Trigonal YCuSe2 from first principles

This crystal was modelled from YCuO2 (R-3m) by replacing O by Se.

Method
We optimised the atoms and lattice with plane-wave r2SCAN in our DFT code, keeping the symmetry. We then ran the hybrid HSE06 (VASP) on the result. For comparison we relaxed it with PBEsol (VASP) and PBEsol+U (our DFT code; an effective U of 5 eV on Cu d (orthogonalised atomic orbitals)).

Computing times, on virtual CPUs of a shared AMD EPYC server
Method | k-points | One run
r2SCAN (our DFT code) | 7×7×7 | 31 s on 1 CPU
PBEsol (VASP) | 7×7×7 | not given
PBEsol+U (our DFT code) | 7×7×7 | 31 s on 1 CPU
r2SCAN (our DFT code, second run) | 7×7×7 | 17 s on 1 CPU
TASK (VASP) | 7×7×7 | not given
HSE06 (VASP) | 4×4×4 | not given
DSH (VASP) | 4×4×4 | not given
One run is the wall time to compute the 4-atom cell from scratch, at fixed geometry with those k-points, plus any analysis of its bands, orbitals and charges, which differs between methods. One run of DSH (VASP) leaves out the run for its permittivity.

Structure
The crystal is trigonal (R-3m). Its primitive cell in extended XYZ format, in Å:
4
Lattice="2.1173 3.6672 0 -2.1173 3.6672 0 0 -2.4448 7.4665" pbc="T T T"
Se 0 2.445 1.495
Se 0 2.445 5.971
Cu 0 2.445 3.733
Y 0 0 0

Y has 6 Se at 2.87 Å.

Properties
Property | r2SCAN | HSE06 | PBEsol | PBEsol+U
Band gap (eV) | 1.85 | 2.62 | 1.38 | 1.68
Formation energy (eV/atom) | −1.314 | n/a | −1.060 | n/a
Volume per atom (Å³) | 28.99 | n/a | 28.20 | 28.30
Mean static permittivity | 9.7 | n/a | 11.0 | 10.4
Harmonic-mean electron mass (m_e) | 0.664 | n/a | 0.612 | 0.639
Harmonic-mean hole mass (m_e) | 0.51 | n/a | 0.45 | 0.43
Long-wavelength refractive index | 2.38 | n/a | 2.56 | 2.46

In r2SCAN the gap is indirect; the valence edge is mainly Se p and Cu d; the conduction edge is mainly Y d. The hybrid DSH in the program VASP disagrees on the band gap, giving 3.34 eV. RPA@r2SCAN in the program VASP has no result, as it didn't converge within the allowed steps.

Stability
At 0 K, r2SCAN finds no imaginary vibration at the zone centre, though PBEsol finds almost no stiffness against one strain.